Relaxed structures: CrSi2

In CrSi2, every Cr atom was replaced by Ta or W. Each began in the structure of CrSi2, and the atoms and the lattice relaxed within its symmetry.

WSi2 (P6422), relaxed in PBEsol (GPAW):
{"group": "P6_422", "cell": {"a": 4.583, "c": 6.611}, "sites": [["Si", "6i", 0.1638, 0.3276, 0], ["W", "3c", 0, 0.5, "1/3"]]}

TaSi2 (P6422), held on the lattice of CrSi2, relaxed in PBEsol (GPAW):
{"group": "P6_422", "cell": {"a": 4.376, "c": 6.327}, "sites": [["Si", "6i", 0.1611, 0.3222, 0], ["Ta", "3c", 0, 0.5, "1/3"]]}

TaSi2 (P6422), held on the lattice of CrSi2, relaxed in PBE (CP2K):
{"group": "P6_422", "cell": {"a": 4.402, "c": 6.356}, "sites": [["Si", "6i", 0.1609, 0.3218, 0], ["Ta", "3c", 0, 0.5, "1/3"]]}
